Relaxed structures: ThCN

Biaxial strain was applied to ThCN in the (100) plane. Positive strain is tensile. Indices refer to the conventional cell of the ordered crystal (C2/m). The atoms and the rest of the lattice relaxed, so that the only stress is the imposed one.

ThCN (C2/m), relaxed in r2SCAN:
{"group": "C2/m", "cell": {"a": 7.004, "b": 3.966, "c": 7.353, "beta": 94.63}, "sites": [["C", "4i", 0.0351, 0.5, 0.4243], ["N", "4i", 0.1544, 0, 0.8774], ["Th", "4i", 0.181, 0, 0.1997]]}

ThCN (C2/m), -2% biaxial strain in the (100) plane, relaxed in r2SCAN:
{"group": "C2/m", "cell": {"a": 7.126, "b": 3.892, "c": 7.221, "beta": 95.87}, "sites": [["C", "4i", 0.046, 0.5, 0.4307], ["N", "4i", 0.1493, 0, 0.8748], ["Th", "4i", 0.1835, 0, 0.203]]}

ThCN (C2/m), -2% biaxial strain in the (100) plane, relaxed in PBEsol:
{"group": "C2/m", "cell": {"a": 7.068, "b": 3.866, "c": 7.105, "beta": 96.21}, "sites": [["C", "4i", 0.0465, 0.5, 0.4291], ["N", "4i", 0.1488, 0, 0.8737], ["Th", "4i", 0.1843, 0, 0.2051]]}

ThCN (C2/m), -1% biaxial strain in the (100) plane, relaxed in r2SCAN:
{"group": "C2/m", "cell": {"a": 7.059, "b": 3.932, "c": 7.294, "beta": 95.29}, "sites": [["C", "4i", 0.0407, 0.5, 0.4273], ["N", "4i", 0.1518, 0, 0.8762], ["Th", "4i", 0.1824, 0, 0.2013]]}

ThCN (C2/m), -1% biaxial strain in the (100) plane, relaxed in PBEsol:
{"group": "C2/m", "cell": {"a": 6.998, "b": 3.906, "c": 7.177, "beta": 95.38}, "sites": [["C", "4i", 0.0395, 0.5, 0.4246], ["N", "4i", 0.1519, 0, 0.8753], ["Th", "4i", 0.1826, 0, 0.203]]}

ThCN (C2/m), +1% biaxial strain in the (100) plane, relaxed in r2SCAN:
{"group": "C2/m", "cell": {"a": 6.927, "b": 4.011, "c": 7.439, "beta": 92.7}, "sites": [["C", "4i", 0.0199, 0.5, 0.4187], ["N", "4i", 0.1605, 0, 0.8794], ["Th", "4i", 0.1756, 0, 0.1971]]}

ThCN (C2/m), +2% biaxial strain in the (100) plane, relaxed in r2SCAN:
{"group": "C2/m", "cell": {"a": 6.859, "b": 4.051, "c": 7.523, "beta": 90.84}, "sites": [["C", "4i", 0.0068, 0.5, 0.417], ["N", "4i", 0.1704, 0, 0.1194], ["Th", "4i", 0.1647, 0, 0.8047]]}

ThCN (C2/m), +2% biaxial strain in the (100) plane, relaxed in PBEsol:
{"group": "C2/m", "cell": {"a": 6.803, "b": 4.024, "c": 7.399, "beta": 90.41}, "sites": [["C", "4i", 0.0025, 0.5, 0.4147], ["N", "4i", 0.1694, 0, 0.1201], ["Th", "4i", 0.1663, 0, 0.803]]}

ThCN (C2/m), +2% biaxial strain in the (100) plane, other dimensions held, relaxed in r2SCAN:
{"group": "C2/m", "cell": {"a": 6.991, "b": 4.051, "c": 7.515, "beta": 94.25}, "sites": [["C", "4i", 0.0268, 0.5, 0.4221], ["N", "4i", 0.1576, 0, 0.8802], ["Th", "4i", 0.1799, 0, 0.1956]]}

ThCN (C2/m), +2% biaxial strain in the (100) plane, other dimensions held, relaxed in PBEsol:
{"group": "C2/m", "cell": {"a": 6.93, "b": 4.024, "c": 7.394, "beta": 94.14}, "sites": [["C", "4i", 0.0251, 0.5, 0.4195], ["N", "4i", 0.1582, 0, 0.8794], ["Th", "4i", 0.1796, 0, 0.1972]]}
